Relaxed structures: Ni3Sn2Sb2

Films of Ni3Sn2Sb2 with (001) faces were cut to different thicknesses. Each has the bulk's composition, and bare surfaces. Indices refer to the conventional cell of the ordered crystal (C2/m). The in-plane lattice was held at the bulk's, and all atoms relaxed.

Ni3Sn2Sb2 (C2/m), relaxed in PBE (VASP):
{"group": "C2/m", "cell": {"a": 12.296, "b": 4.078, "c": 5.394, "beta": 105.27}, "sites": [["Ni", "2a", 0, 0, 0], ["Ni", "4i", 0.2185, 0, 0.3385], ["Sb", "4i", 0.0736, 0.5, 0.3118], ["Sn", "4i", 0.1722, 0, 0.8168]]}

The (001) surface of Ni3Sn2Sb2 (C2/m), 5.2 Å film, relaxed in PBE (VASP):
7
Lattice="4.0787 0 0 -2.0393 6.148 0 0 0 16.5171" pbc="T T F"
Sb 0 4.245 6.734
Ni 2.039 2.58 6.911
Sn 0 0.958 7.062
Ni 2.039 4.722 8.259
Sn 2.039 2.338 9.455
Ni 0 0.715 9.607
Sb 0 5.198 9.784

The (001) surface of Ni3Sn2Sb2 (C2/m), 10.4 Å film, relaxed in PBE (VASP):
14
Lattice="4.0787 0 0 -2.0393 6.148 0 0 0 21.7176" pbc="T T F"
Sb 0 4.321 6.624
Ni 2.039 2.665 6.83
Sn 0 1.02 7.182
Ni 2.039 4.778 8.306
Sn 2.039 2.356 9.295
Sb 0 5.213 9.837
Ni 0 0.811 9.971
Ni 2.039 1.057 11.746
Sb 0 2.804 11.881
Sn 2.039 5.661 12.423
Ni 2.039 3.239 13.412
Sn 2.039 0.848 14.536
Ni 2.039 5.352 14.888
Sb 0 3.696 15.093

The (001) surface of Ni3Sn2Sb2 (C2/m), 15.6 Å film, relaxed in PBE (VASP):
21
Lattice="4.0787 0 0 -2.0393 6.148 0 0 0 26.9181" pbc="T T F"
Sb 0 4.281 6.616
Ni 2.039 2.636 6.834
Sn 0 1.002 7.172
Ni 2.039 4.774 8.273
Sn 2.039 2.349 9.292
Sb 0 5.21 9.814
Ni 0 0.773 10.014
Ni 2.039 1.112 11.737
Sb 0 2.86 11.822
Sn 2.039 5.684 12.498
Ni 2.039 3.295 13.459
Sn 2.039 0.906 14.42
Sb 0 3.731 15.097
Ni 2.039 5.479 15.181
Ni 0 5.817 16.904
Sb 0 1.38 17.104
Sn 2.039 4.241 17.626
Ni 2.039 1.816 18.645
Sn 0 5.588 19.746
Ni 2.039 3.954 20.084
Sb 0 2.309 20.302
